Magnetic moments of Ca2Pr3FeAl8 (R3m)

The starting structure is that of Ba2Ca3Al9 (R3m), with Ca replaced by Pr, the Al on one of its sites replaced by Fe, and Ba replaced by Ca.

VASP relaxed the atoms and the lattice in PBE, with PBE PAW potentials (Al, Ca_pv, Fe_pv, Pr_3), a 520 eV cutoff, Gaussian smearing of 0.1 eV and 5×5×5 k-points along the computed cell's own vectors. The spins are collinear and spin–orbit coupling is left out, so no moment has an orbital part. An atom's moment is the part within a sphere round it, so the atoms' moments needn't add up to the cell's. In a test, such moments on V to Ni lay typically 0.2 to 0.4 μB from measured ordered moments. In a test, a search of spin orders like the one below ended with antiparallel spins for three in four known antiferromagnets, and with parallel ones for seven in eight ferromagnets.

Computing times, on virtual CPUs of a shared Intel Xeon server
Method | k-points | Work | Runs | Total CPU time
PBE (VASP) | 5×5×5 | 1 cell of 28 atoms, relaxed | 9 | 16 h
A total includes any relaxation, mostly from another method's geometry, and further runs for band edges, spin states, other properties or references, whose cells and meshes can differ.

The 4f electrons of Pr are frozen in the core, as in Pr³⁺, so no computed moment includes theirs. By Hund's rules the free ion has 3.2 μB, from spin and orbit together, and a crystal's field can lower that. The PBE formation energy is against the pure elements, each relaxed by the same method, and has no fitted corrections. In a test on known compounds, such values lay typically 0.05 eV per atom from measured enthalpies, and over 0.18 in one case of ten. It doesn't show whether the crystal is stable against other compounds.

The crystal is trigonal (R3m). Its 28-atom cell in fractional coordinates:
a, b, c = 5.655, 5.655, 23.15 Å; α, β, γ = 90°, 82.98°, 60°
Al 0.1286 0.4357 0.3072
Al 0.2376 0.1245 0.4003
Al 0.7242 0.6379 0.4003
Al 0.2376 0.6379 0.4003
Al 0.7625 0.3713 0.1038
Al 0.2676 0.8662 0.1038
Al 0.7625 0.8662 0.1038
Al 0.9993 0.5003 0.501
Al 0.1286 0.9357 0.8072
Al 0.2376 0.6245 0.9003
Al 0.7242 0.1379 0.9003
Al 0.2376 0.1379 0.9003
Al 0.7625 0.8713 0.6038
Al 0.2676 0.3662 0.6038
Al 0.7625 0.3662 0.6038
Al 0.9993 0.0003 0.001
Ca 0.505 0.7475 0.2425
Ca 0.215 0.3925 0.1775
Ca 0.505 0.2475 0.7425
Ca 0.215 0.8925 0.6775
Fe 0.8755 0.0623 0.1868
Fe 0.8755 0.5623 0.6868
Pr 0.6844 0.1578 0.4734
Pr 0.3134 0.3433 0.0299
Pr 0.787 0.1065 0.3195
Pr 0.6844 0.6578 0.9734
Pr 0.3134 0.8433 0.5299
Pr 0.787 0.6065 0.8195

Spin moments in μB, without the 4f electrons of Pr, in the same order of atoms:
PBE: 0.00 0.00 0.00 0.00 −0.01 −0.01 −0.01 0.00 0.00 0.00 0.00 0.00 0.01 0.01 0.01 0.00 −0.04 −0.03 0.04 0.03 2.43 −2.43 −0.04 0.07 −0.06 0.04 −0.07 0.06

Net spin moment of the 28-atom cell, without the 4f electrons of Pr: PBE gives 0.00 μB
Formation energy: PBE gives −0.308 eV/atom
Volume: PBE gives 22.66 Å³ per atom

In PBE the state given has antiparallel spins that cancel, and no gap or one of under 0.1 eV. Its spins started with sizes of 3 μB on Fe. The cell was doubled to hold this order. The crystal was first relaxed from a start with parallel spins, and two other patterns of signs were then tried at that geometry. The lower lay 8 meV per atom of Fe below the first state, so it was relaxed in its turn and is the one given. The first had parallel spins, with a net moment of 4.90 μB for this cell. So small a difference leaves the true order open. The relaxation kept the symmetry of the atoms and their starting spins. Any distortions of under 0.02 Å were then averaged out.